Tetragonal HoMn9Ge2 from first principles

The starting structure is that of PrNi9Si2 (I41/amd), with Pr replaced by Ho, Ni replaced by Mn, and Si replaced by Ge.

VASP relaxed the atoms and the lattice in PBE, with PBE PAW potentials (Mn_pv, Ge_d, Ho_3), a 520 eV cutoff, Gaussian smearing of 0.1 eV and 5×5×5 k-points along the computed cell's own vectors. The spins are collinear and spin–orbit coupling is left out, so no moment has an orbital part. An atom's moment is the part within a sphere round it, so the atoms' moments needn't add up to the cell's. In a test, such moments on V to Ni lay typically 0.2 to 0.4 μB from measured ordered moments.

Computing times, on virtual CPUs of a shared Intel Xeon server
Method | k-points | Work | Runs | Total CPU time
PBE (VASP) | 5×5×5 | 1 cell of 24 atoms, relaxed | 3 | 4.5 h
A total includes any relaxation, mostly from another method's geometry, and further runs for band edges, spin states, other properties or references, whose cells and meshes can differ.

The 4f electrons of Ho are frozen in the core, as in Ho³⁺, so no computed moment includes theirs. By Hund's rules the free ion has 10 μB, from spin and orbit together, and a crystal's field can lower that. The PBE formation energy is against the pure elements, each relaxed by the same method, and has no fitted corrections. In a test on known compounds, such values lay typically 0.05 eV per atom from measured enthalpies, and over 0.18 in one case of ten. It doesn't show whether the crystal is stable against other compounds.

The crystal is tetragonal (I41/amd). Its 24-atom cell in extended XYZ format, in Å:
24
Lattice="-4.9554 4.9554 3.1853 4.9554 -4.9554 3.1853 4.9554 4.9554 -3.1853" pbc="T T T"
Mn 0 0 0
Mn 0 4.955 1.593
Mn 2.084 3.733 0.295
Mn 2.871 -1.222 3.48
Mn 3.733 -2.871 1.888
Mn 6.178 -2.871 1.888
Mn 2.084 6.178 0.295
Mn 2.871 1.222 3.48
Mn 3.733 2.871 1.888
Mn 6.178 2.871 1.888
Mn 7.827 1.222 1.298
Mn 2.084 1.222 1.298
Mn 1.222 2.871 2.89
Mn -1.222 2.871 2.89
Mn 7.827 -1.222 1.298
Mn 2.084 -1.222 1.298
Mn 6.178 2.084 -0.295
Mn 3.733 2.084 -0.295
Ge 0 2.478 0.796
Ge 2.478 4.955 2.389
Ge -2.478 4.955 2.389
Ge 0 7.433 0.796
Ho 4.955 0 1.593
Ho 0 0 3.185

Spin moments in μB, without the 4f electrons of Ho, in the same order of atoms:
PBE: 2.49 2.49 0.72 0.72 0.72 0.72 0.72 0.72 0.72 0.72 0.72 0.72 0.72 0.72 0.72 0.72 0.72 0.72 −0.05 −0.05 −0.05 −0.05 −0.10 −0.10

Property | Method and value
Net spin moment of the 24-atom cell, without the 4f electrons of Ho | PBE gives 16.36 μB
Formation energy | PBE gives −0.029 eV/atom
Volume | PBE gives 13.04 Å³ per atom

In PBE the state given has parallel spins, and no gap or one of under 0.1 eV. Its spins started with sizes of 4 μB on Mn. The crystal was relaxed from a start with parallel spins. No other order was tried, so the true one is left open. The relaxation kept the symmetry of the atoms and their starting spins. Any distortions of under 0.02 Å were then averaged out.